Relaxed structures: InAlO3

One point defect at a time was put into InAlO3: Al vacancy; Al-on-In antisite. The perfect cell has 30 atoms. Its lattice was held, and the atoms relaxed.

A neutral Al vacancy in InAlO3 (C2/m), 30-atom cell, spin-polarized, relaxed in PBE (VASP):
29
Lattice="-1.3277 -3.196 5.8296 -6.5112 -4.794 -0.1935 6.5112 -4.794 0.1935" pbc="T T T"
O -4.681 -4.796 0.234
O 1.885 -6.397 0.46
O 1.917 -3.191 0.483
Al -1.438 -6.446 1.205
O -0.567 -7.977 1.501
O -0.521 -4.959 1.548
Al 5.079 -4.727 1.455
In -4.891 -6.392 1.648
O -0.508 -1.399 1.698
In 1.647 -7.994 1.829
In 1.59 -4.792 1.842
O -2.792 -6.419 2.381
O -2.885 -3.209 2.531
O 3.71 -4.763 2.617
O -5.058 -7.995 3.212
O 1.447 -9.589 3.42
O 1.439 -6.385 3.424
In -2.931 -7.994 3.986
In -2.921 -4.78 3.954
In 3.571 -6.419 4.144
O -0.719 -11.17 4.242
O -0.732 -4.822 4.297
Al -6.438 -8 4.353
O -0.754 -7.98 4.379
Al 0.093 -9.567 4.592
Al 0.099 -6.405 4.62
O -3.181 -9.615 5.321
O -3.314 -6.376 5.304
O 3.372 -8.003 5.58

A neutral Al-on-In antisite in InAlO3 (C2/m), 30-atom cell, relaxed in PBE (VASP):
30
Lattice="-1.3277 -3.196 5.8296 -6.5112 -4.794 -0.1935 6.5112 -4.794 0.1935" pbc="T T T"
O -4.747 -4.619 0.45
O 1.913 -3.19 0.529
O 1.784 -6.569 0.615
Al -1.367 -6.417 1.19
Al -1.495 -3.187 1.155
Al 5.162 -4.774 1.386
O -0.466 -7.987 1.538
O -0.642 -4.769 1.465
O -0.623 -1.622 1.462
In -4.952 -6.362 1.695
Al 1.515 -7.983 1.87
In 1.553 -4.823 1.855
O -2.924 -3.196 2.295
O -2.744 -6.406 2.388
O 3.761 -4.779 2.566
O -5.048 -7.997 3.272
O 1.403 -6.534 3.318
O 1.416 -9.453 3.368
In -2.879 -4.771 3.904
In -2.877 -8.001 3.965
In 3.62 -6.403 4.083
O -0.7 -11.183 4.315
O -0.665 -4.785 4.4
Al -6.394 -7.958 4.516
O -0.719 -8.009 4.464
Al 0.129 -6.413 4.635
Al 0.123 -9.606 4.677
O -3.191 -9.631 5.312
O -3.236 -6.366 5.263
O 3.378 -7.971 5.495
